Computed properties of La2BCl (R-3m)

This crystal was derived from La2CCl (R-3m) by replacing C by B.

r2SCAN: meta-GGA DFT (our DFT code), gave the structure
HSE06: hybrid DFT (our DFT code), relaxed for itself

Computing times, on virtual CPUs of a shared AMD EPYC server
Method | k-points | One run
r2SCAN (our DFT code) | 12×12×12 | 76 s on 1 CPU
LAK (VASP) | 12×12×12 | not given
HSE03+SOC (our DFT code) | 10×10×10 | 2.6 min on 16 CPUs
HSE06 (our DFT code) | 10×10×10 | 37 s on 8 CPUs
One run is the wall time to compute the 4-atom cell from scratch, at fixed geometry with those k-points, plus any analysis of its bands, orbitals and charges, which differs between methods.

HSE06 tends to make a metal's bands too wide and its moments too large, so a GGA is often nearer to measurement.

The crystal is trigonal (R-3m). Its primitive cell in POSCAR format:
La2BCl
1.0
2.0613 3.5703 0
-2.0613 3.5703 0
0 -2.3802 7.0695
B Cl La
1 1 2
Direct
0 0 0
0.5 0.5 0.5
0.2646 0.2646 0.7937
0.7354 0.7354 0.2063

At 0 K, r2SCAN finds an imaginary vibration in a supercell of 256 atoms, which may only come from too few k-points, though PBEsol in our DFT code finds no imaginary vibration in a supercell of 256 atoms.

Formation energy (eV/atom): r2SCAN gives −1.044, HSE06 gives −0.953
Volume per atom (Å³): r2SCAN gives 26.01, HSE06 gives 26.14

It has no band gap in r2SCAN, and the states at the Fermi level are mainly La d and B p. It has none in HSE03+SOC or HSE06 either.